Relaxed structures: Sn4Pb2STe5

A uniaxial stress strained Sn4Pb2STe5 along [11-20]. Positive strain is tensile. The atoms and the rest of the lattice relaxed, so that the only stress is the imposed one.

Sn4Pb2STe5 (P3m1), relaxed in HSE06 (VASP):
{"group": "P3m1", "cell": {"a": 4.466, "c": 21.866}, "sites": [["Pb", "1b", "1/3", "2/3", 0.2633], ["Pb", "1b", "1/3", "2/3", 0.7471], ["S", "1a", 0, 0, 0.337], ["Sn", "1a", 0, 0, 0.0894], ["Sn", "1a", 0, 0, 0.5735], ["Sn", "1c", "2/3", "1/3", 0.4039], ["Sn", "1c", "2/3", "1/3", 0.9207], ["Te", "1a", 0, 0, 0.8374], ["Te", "1b", "1/3", "2/3", 0.0056], ["Te", "1b", "1/3", "2/3", 0.4898], ["Te", "1c", "2/3", "1/3", 0.174], ["Te", "1c", "2/3", "1/3", 0.6584]]}

Sn4Pb2STe5 (P3m1), relaxed in PBEsol (VASP):
{"group": "P3m1", "cell": {"a": 4.419, "c": 21.656}, "sites": [["Pb", "1b", "1/3", "2/3", 0.2641], ["Pb", "1b", "1/3", "2/3", 0.7466], ["S", "1a", 0, 0, 0.3378], ["Sn", "1a", 0, 0, 0.0898], ["Sn", "1a", 0, 0, 0.5724], ["Sn", "1c", "2/3", "1/3", 0.4026], ["Sn", "1c", "2/3", "1/3", 0.9207], ["Te", "1a", 0, 0, 0.8378], ["Te", "1b", "1/3", "2/3", 0.0062], ["Te", "1b", "1/3", "2/3", 0.489], ["Te", "1c", "2/3", "1/3", 0.175], ["Te", "1c", "2/3", "1/3", 0.6581]]}

Sn4Pb2STe5 (P3m1), relaxed in mBEEF (VASP):
{"group": "P3m1", "cell": {"a": 4.441, "c": 22.262}, "sites": [["Pb", "1b", "1/3", "2/3", 0.2554], ["Pb", "1b", "1/3", "2/3", 0.7425], ["S", "1a", 0, 0, 0.3442], ["Sn", "1a", 0, 0, 0.0835], ["Sn", "1a", 0, 0, 0.5707], ["Sn", "1c", "2/3", "1/3", 0.4009], ["Sn", "1c", "2/3", "1/3", 0.9166], ["Te", "1a", 0, 0, 0.8422], ["Te", "1b", "1/3", "2/3", 0.0087], ["Te", "1b", "1/3", "2/3", 0.4956], ["Te", "1c", "2/3", "1/3", 0.1762], ["Te", "1c", "2/3", "1/3", 0.6635]]}

Sn4Pb2STe5 (P3m1), -3% uniaxial strain along [11-20], relaxed in HSE06 (VASP):
{"group": "Cm", "cell": {"a": 7.949, "b": 4.325, "c": 22.109, "beta": 91.7}, "sites": [["Pb", "2a", 0.1742, 0.5, 0.7453], ["Pb", "2a", 0.1765, 0.5, 0.2608], ["S", "2a", 0.4773, 0.5, 0.3388], ["Sn", "2a", 0.0096, 0, 0.0873], ["Sn", "2a", 0.0175, 0, 0.5725], ["Sn", "2a", 0.3428, 0, 0.9189], ["Sn", "2a", 0.3616, 0, 0.4032], ["Te", "2a", 0.1532, 0.5, 0.0067], ["Te", "2a", 0.1599, 0.5, 0.4922], ["Te", "2a", 0.318, 0, 0.175], ["Te", "2a", 0.3227, 0, 0.6605], ["Te", "2a", 0.4866, 0.5, 0.8388]]}

Sn4Pb2STe5 (P3m1), -3% uniaxial strain along [11-20], relaxed in PBEsol (VASP):
{"group": "Cm", "cell": {"a": 7.706, "b": 4.286, "c": 21.953, "beta": 90.99}, "sites": [["Pb", "2a", 0.1667, 0.5, 0.2645], ["Pb", "2a", 0.1682, 0.5, 0.7473], ["S", "2a", 0.4952, 0.5, 0.3368], ["Sn", "2a", 0.0047, 0, 0.5732], ["Sn", "2a", 0.334, 0, 0.9213], ["Sn", "2a", 0.3422, 0, 0.4035], ["Sn", "2a", 0.4995, 0.5, 0.0902], ["Te", "2a", 0.1639, 0.5, 0.0056], ["Te", "2a", 0.1663, 0.5, 0.4886], ["Te", "2a", 0.3299, 0, 0.1742], ["Te", "2a", 0.3317, 0, 0.6576], ["Te", "2a", 0.4978, 0.5, 0.8372]]}

Sn4Pb2STe5 (P3m1), -3% uniaxial strain along [11-20], relaxed in r2SCAN (VASP):
{"group": "Cm", "cell": {"a": 8.016, "b": 4.337, "c": 22.159, "beta": 91.87}, "sites": [["Pb", "2a", 0.1755, 0.5, 0.7452], ["Pb", "2a", 0.1776, 0.5, 0.261], ["S", "2a", 0.4747, 0.5, 0.3387], ["Sn", "2a", 0.0121, 0, 0.0875], ["Sn", "2a", 0.0194, 0, 0.5722], ["Sn", "2a", 0.3453, 0, 0.9191], ["Sn", "2a", 0.3636, 0, 0.403], ["Te", "2a", 0.1515, 0.5, 0.0069], ["Te", "2a", 0.1588, 0.5, 0.4919], ["Te", "2a", 0.3161, 0, 0.1753], ["Te", "2a", 0.321, 0, 0.6604], ["Te", "2a", 0.4844, 0.5, 0.8389]]}

Sn4Pb2STe5 (P3m1), -3% uniaxial strain along [11-20], relaxed in mBEEF (VASP):
{"group": "Cm", "cell": {"a": 7.975, "b": 4.313, "c": 22.142, "beta": 92.15}, "sites": [["Pb", "2a", 0.177, 0.5, 0.7438], ["Pb", "2a", 0.1787, 0.5, 0.2589], ["S", "2a", 0.4719, 0.5, 0.3408], ["Sn", "2a", 0.0097, 0, 0.087], ["Sn", "2a", 0.0197, 0, 0.5715], ["Sn", "2a", 0.3432, 0, 0.9172], ["Sn", "2a", 0.3629, 0, 0.4043], ["Te", "2a", 0.1511, 0.5, 0.0075], ["Te", "2a", 0.1607, 0.5, 0.4935], ["Te", "2a", 0.3176, 0, 0.1754], ["Te", "2a", 0.3224, 0, 0.6611], ["Te", "2a", 0.4851, 0.5, 0.8391]]}

Sn4Pb2STe5 (P3m1), -1.5% uniaxial strain along [11-20], relaxed in HSE06 (VASP):
{"group": "Cm", "cell": {"a": 7.911, "b": 4.392, "c": 21.949, "beta": 91.1}, "sites": [["Pb", "2a", 0.1735, 0.5, 0.7459], ["Pb", "2a", 0.1782, 0.5, 0.2615], ["S", "2a", 0.4781, 0.5, 0.3382], ["Sn", "2a", 0.0099, 0, 0.0879], ["Sn", "2a", 0.016, 0, 0.573], ["Sn", "2a", 0.3424, 0, 0.9194], ["Sn", "2a", 0.3607, 0, 0.4034], ["Te", "2a", 0.1538, 0.5, 0.0062], ["Te", "2a", 0.1593, 0.5, 0.4917], ["Te", "2a", 0.319, 0, 0.1745], ["Te", "2a", 0.3223, 0, 0.66], ["Te", "2a", 0.4869, 0.5, 0.8383]]}

Sn4Pb2STe5 (P3m1), -1.5% uniaxial strain along [11-20], relaxed in PBEsol (VASP):
{"group": "Cm", "cell": {"a": 7.689, "b": 4.352, "c": 21.788, "beta": 90.53}, "sites": [["Pb", "2a", 0.1682, 0.5, 0.7464], ["Pb", "2a", 0.1685, 0.5, 0.2637], ["S", "2a", 0.4949, 0.5, 0.3379], ["Sn", "2a", 0.0006, 0, 0.0895], ["Sn", "2a", 0.0046, 0, 0.5724], ["Sn", "2a", 0.3341, 0, 0.9205], ["Sn", "2a", 0.3421, 0, 0.4027], ["Te", "2a", 0.1634, 0.5, 0.0063], ["Te", "2a", 0.1657, 0.5, 0.4893], ["Te", "2a", 0.3297, 0, 0.175], ["Te", "2a", 0.3312, 0, 0.6583], ["Te", "2a", 0.497, 0.5, 0.8379]]}

Sn4Pb2STe5 (P3m1), -1.5% uniaxial strain along [11-20], relaxed in r2SCAN (VASP):
{"group": "Cm", "cell": {"a": 7.98, "b": 4.405, "c": 21.993, "beta": 91.27}, "sites": [["Pb", "2a", 0.175, 0.5, 0.7457], ["Pb", "2a", 0.179, 0.5, 0.2617], ["S", "2a", 0.4753, 0.5, 0.3382], ["Sn", "2a", 0.012, 0, 0.088], ["Sn", "2a", 0.0183, 0, 0.5725], ["Sn", "2a", 0.3448, 0, 0.9195], ["Sn", "2a", 0.3629, 0, 0.4031], ["Te", "2a", 0.152, 0.5, 0.0065], ["Te", "2a", 0.1583, 0.5, 0.4914], ["Te", "2a", 0.3169, 0, 0.1749], ["Te", "2a", 0.3207, 0, 0.6599], ["Te", "2a", 0.4848, 0.5, 0.8384]]}

Sn4Pb2STe5 (P3m1), -1.5% uniaxial strain along [11-20], relaxed in mBEEF (VASP):
{"group": "Cm", "cell": {"a": 7.957, "b": 4.379, "c": 21.939, "beta": 91.2}, "sites": [["Pb", "2a", 0.178, 0.5, 0.7465], ["Pb", "2a", 0.1815, 0.5, 0.2592], ["S", "2a", 0.4711, 0.5, 0.3375], ["Sn", "2a", 0.0101, 0, 0.0872], ["Sn", "2a", 0.0189, 0, 0.5743], ["Sn", "2a", 0.3436, 0, 0.9203], ["Sn", "2a", 0.3634, 0, 0.4044], ["Te", "2a", 0.1515, 0.5, 0.0059], ["Te", "2a", 0.1589, 0.5, 0.4926], ["Te", "2a", 0.3165, 0, 0.1726], ["Te", "2a", 0.3218, 0, 0.6607], ["Te", "2a", 0.4846, 0.5, 0.8388]]}

Sn4Pb2STe5 (P3m1), +1.5% uniaxial strain along [11-20], relaxed in HSE06 (VASP):
{"group": "Cm", "cell": {"a": 7.858, "b": 4.526, "c": 21.693, "beta": 90.24}, "sites": [["Pb", "2a", 0.1552, 0.5, 0.2635], ["Pb", "2a", 0.1601, 0.5, 0.7486], ["S", "2a", 0.0236, 0, 0.3342], ["Sn", "2a", 0.2987, 0, 0.4055], ["Sn", "2a", 0.3252, 0, 0.9214], ["Sn", "2a", 0.4826, 0.5, 0.5753], ["Sn", "2a", 0.491, 0.5, 0.0896], ["Te", "2a", 0.0138, 0, 0.8366], ["Te", "2a", 0.1749, 0.5, 0.4903], ["Te", "2a", 0.1807, 0.5, 0.0043], ["Te", "2a", 0.3455, 0, 0.6586], ["Te", "2a", 0.3486, 0, 0.1722]]}

Sn4Pb2STe5 (P3m1), +1.5% uniaxial strain along [11-20], relaxed in PBEsol (VASP):
{"group": "Cm", "cell": {"a": 7.637, "b": 4.485, "c": 21.527, "beta": 90.47}, "sites": [["Pb", "2a", 0.3353, 0, 0.7467], ["Pb", "2a", 0.3379, 0, 0.2642], ["S", "2a", 0.492, 0.5, 0.3374], ["Sn", "2a", 0.0021, 0, 0.0898], ["Sn", "2a", 0.0064, 0, 0.5724], ["Sn", "2a", 0.1682, 0.5, 0.9207], ["Sn", "2a", 0.1808, 0.5, 0.4026], ["Te", "2a", 0.1616, 0.5, 0.175], ["Te", "2a", 0.1622, 0.5, 0.6582], ["Te", "2a", 0.3283, 0, 0.0062], ["Te", "2a", 0.3305, 0, 0.4891], ["Te", "2a", 0.4948, 0.5, 0.8377]]}

Sn4Pb2STe5 (P3m1), +1.5% uniaxial strain along [11-20], relaxed in r2SCAN (VASP):
{"group": "Cm", "cell": {"a": 7.926, "b": 4.539, "c": 21.727, "beta": 90.4}, "sites": [["Pb", "2a", 0.1547, 0.5, 0.2639], ["Pb", "2a", 0.1589, 0.5, 0.7488], ["S", "2a", 0.0259, 0, 0.3338], ["Sn", "2a", 0.296, 0, 0.4055], ["Sn", "2a", 0.3229, 0, 0.9217], ["Sn", "2a", 0.4808, 0.5, 0.5752], ["Sn", "2a", 0.4891, 0.5, 0.09], ["Te", "2a", 0.0156, 0, 0.8364], ["Te", "2a", 0.176, 0.5, 0.4899], ["Te", "2a", 0.1822, 0.5, 0.0043], ["Te", "2a", 0.3473, 0, 0.6583], ["Te", "2a", 0.3505, 0, 0.1724]]}

Sn4Pb2STe5 (P3m1), +1.5% uniaxial strain along [11-20], relaxed in mBEEF (VASP):
{"group": "Cm", "cell": {"a": 7.881, "b": 4.513, "c": 21.724, "beta": 90.26}, "sites": [["Pb", "2a", 0.1509, 0.5, 0.2616], ["Pb", "2a", 0.1566, 0.5, 0.7486], ["S", "2a", 0.0314, 0, 0.3348], ["Sn", "2a", 0.2991, 0, 0.408], ["Sn", "2a", 0.3232, 0, 0.9208], ["Sn", "2a", 0.4835, 0.5, 0.576], ["Sn", "2a", 0.4886, 0.5, 0.0879], ["Te", "2a", 0.0148, 0, 0.8366], ["Te", "2a", 0.1765, 0.5, 0.4921], ["Te", "2a", 0.1805, 0.5, 0.0035], ["Te", "2a", 0.3467, 0, 0.6592], ["Te", "2a", 0.3483, 0, 0.1708]]}

Sn4Pb2STe5 (P3m1), +3% uniaxial strain along [11-20], relaxed in HSE06 (VASP):
{"group": "Cm", "cell": {"a": 7.837, "b": 4.593, "c": 21.555, "beta": 90.21}, "sites": [["Pb", "2a", 0.34, 0, 0.7483], ["Pb", "2a", 0.3438, 0, 0.2634], ["S", "2a", 0.4759, 0.5, 0.3343], ["Sn", "2a", 0.0083, 0, 0.0895], ["Sn", "2a", 0.0181, 0, 0.5751], ["Sn", "2a", 0.1745, 0.5, 0.9212], ["Sn", "2a", 0.2031, 0.5, 0.4053], ["Te", "2a", 0.151, 0.5, 0.1726], ["Te", "2a", 0.1548, 0.5, 0.6587], ["Te", "2a", 0.319, 0, 0.0045], ["Te", "2a", 0.3256, 0, 0.4904], ["Te", "2a", 0.4861, 0.5, 0.8367]]}

Sn4Pb2STe5 (P3m1), +3% uniaxial strain along [11-20], relaxed in PBEsol (VASP):
{"group": "Cm", "cell": {"a": 7.619, "b": 4.551, "c": 21.39, "beta": 90.93}, "sites": [["Pb", "2a", 0.3357, 0, 0.7467], ["Pb", "2a", 0.3381, 0, 0.2643], ["S", "2a", 0.4905, 0.5, 0.3371], ["Sn", "2a", 0.0019, 0, 0.0898], ["Sn", "2a", 0.0079, 0, 0.5725], ["Sn", "2a", 0.1682, 0.5, 0.9208], ["Sn", "2a", 0.1845, 0.5, 0.4026], ["Te", "2a", 0.1604, 0.5, 0.1749], ["Te", "2a", 0.1616, 0.5, 0.6582], ["Te", "2a", 0.3272, 0, 0.0062], ["Te", "2a", 0.3303, 0, 0.4891], ["Te", "2a", 0.4938, 0.5, 0.8377]]}

Sn4Pb2STe5 (P3m1), +3% uniaxial strain along [11-20], relaxed in r2SCAN (VASP):
{"group": "Cm", "cell": {"a": 7.903, "b": 4.606, "c": 21.587, "beta": 90.08}, "sites": [["Pb", "2a", 0.341, 0, 0.7484], ["Pb", "2a", 0.3448, 0, 0.2638], ["S", "2a", 0.4739, 0.5, 0.3339], ["Sn", "2a", 0.0105, 0, 0.0899], ["Sn", "2a", 0.0195, 0, 0.5749], ["Sn", "2a", 0.1768, 0.5, 0.9216], ["Sn", "2a", 0.2051, 0.5, 0.4052], ["Te", "2a", 0.1494, 0.5, 0.1727], ["Te", "2a", 0.1528, 0.5, 0.6585], ["Te", "2a", 0.3176, 0, 0.0046], ["Te", "2a", 0.3242, 0, 0.4899], ["Te", "2a", 0.4842, 0.5, 0.8366]]}

Sn4Pb2STe5 (P3m1), +3% uniaxial strain along [11-20], relaxed in mBEEF (VASP):
{"group": "Cm", "cell": {"a": 7.87, "b": 4.579, "c": 21.583, "beta": 90.13}, "sites": [["Pb", "2a", 0.344, 0, 0.2504], ["Pb", "2a", 0.3461, 0, 0.7387], ["S", "2a", 0.4682, 0.5, 0.6668], ["Sn", "2a", 0.0092, 0, 0.9127], ["Sn", "2a", 0.0184, 0, 0.4223], ["Sn", "2a", 0.1752, 0.5, 0.0784], ["Sn", "2a", 0.205, 0.5, 0.5917], ["Te", "2a", 0.1492, 0.5, 0.8304], ["Te", "2a", 0.155, 0.5, 0.3403], ["Te", "2a", 0.3188, 0, 0.9971], ["Te", "2a", 0.3255, 0, 0.5078], ["Te", "2a", 0.4855, 0.5, 0.1633]]}

Sn4Pb2STe5 (P3m1), +3% uniaxial strain along [11-20], other dimensions held, relaxed in HSE06 (VASP):
{"group": "Cm", "cell": {"a": 7.723, "b": 4.593, "c": 22.149, "beta": 90.0}, "sites": [["Pb", "2a", 0.339, 0, 0.2649], ["Pb", "2a", 0.3399, 0, 0.7504], ["S", "2a", 0.4771, 0.5, 0.3318], ["Sn", "2a", 0.0027, 0, 0.0908], ["Sn", "2a", 0.0193, 0, 0.5771], ["Sn", "2a", 0.1707, 0.5, 0.9227], ["Sn", "2a", 0.2045, 0.5, 0.4076], ["Te", "2a", 0.1495, 0.5, 0.1704], ["Te", "2a", 0.1591, 0.5, 0.6573], ["Te", "2a", 0.3192, 0, 0.0027], ["Te", "2a", 0.3307, 0, 0.489], ["Te", "2a", 0.4885, 0.5, 0.8352]]}

Sn4Pb2STe5 (P3m1), +3% uniaxial strain along [11-20], other dimensions held, relaxed in PBEsol (VASP):
{"group": "Cm", "cell": {"a": 7.653, "b": 4.551, "c": 21.661, "beta": 90.0}, "sites": [["Pb", "2a", 0.3372, 0, 0.749], ["Pb", "2a", 0.3377, 0, 0.2657], ["S", "2a", 0.4874, 0.5, 0.3339], ["Sn", "2a", 0.0011, 0, 0.0912], ["Sn", "2a", 0.0112, 0, 0.5749], ["Sn", "2a", 0.1685, 0.5, 0.9226], ["Sn", "2a", 0.1893, 0.5, 0.405], ["Te", "2a", 0.1568, 0.5, 0.1726], ["Te", "2a", 0.1616, 0.5, 0.6569], ["Te", "2a", 0.3248, 0, 0.0042], ["Te", "2a", 0.3314, 0, 0.4879], ["Te", "2a", 0.4929, 0.5, 0.836]]}

Sn4Pb2STe5 (P3m1), +3% uniaxial strain along [11-20], other dimensions held, relaxed in r2SCAN (VASP):
{"group": "Cm", "cell": {"a": 7.745, "b": 4.606, "c": 22.312, "beta": 90.0}, "sites": [["Pb", "2a", 0.3396, 0, 0.2657], ["Pb", "2a", 0.3403, 0, 0.7511], ["S", "2a", 0.4762, 0.5, 0.3309], ["Sn", "2a", 0.0035, 0, 0.0915], ["Sn", "2a", 0.0202, 0, 0.5774], ["Sn", "2a", 0.1716, 0.5, 0.9234], ["Sn", "2a", 0.2066, 0.5, 0.4081], ["Te", "2a", 0.1483, 0.5, 0.17], ["Te", "2a", 0.1581, 0.5, 0.6566], ["Te", "2a", 0.3179, 0, 0.0021], ["Te", "2a", 0.3306, 0, 0.4884], ["Te", "2a", 0.4872, 0.5, 0.8347]]}

Sn4Pb2STe5 (P3m1), +3% uniaxial strain along [11-20], other dimensions held, relaxed in mBEEF (VASP):
{"group": "Cm", "cell": {"a": 7.7, "b": 4.579, "c": 22.286, "beta": 90.0}, "sites": [["Pb", "2a", 0.3396, 0, 0.2653], ["Pb", "2a", 0.3409, 0, 0.7516], ["S", "2a", 0.4722, 0.5, 0.3309], ["Sn", "2a", 0.005, 0, 0.0911], ["Sn", "2a", 0.0153, 0, 0.5793], ["Sn", "2a", 0.1724, 0.5, 0.9216], ["Sn", "2a", 0.2034, 0.5, 0.4121], ["Te", "2a", 0.1494, 0.5, 0.1683], ["Te", "2a", 0.1591, 0.5, 0.6565], ["Te", "2a", 0.3201, 0, 0.9999], ["Te", "2a", 0.3325, 0, 0.4904], ["Te", "2a", 0.4901, 0.5, 0.8329]]}
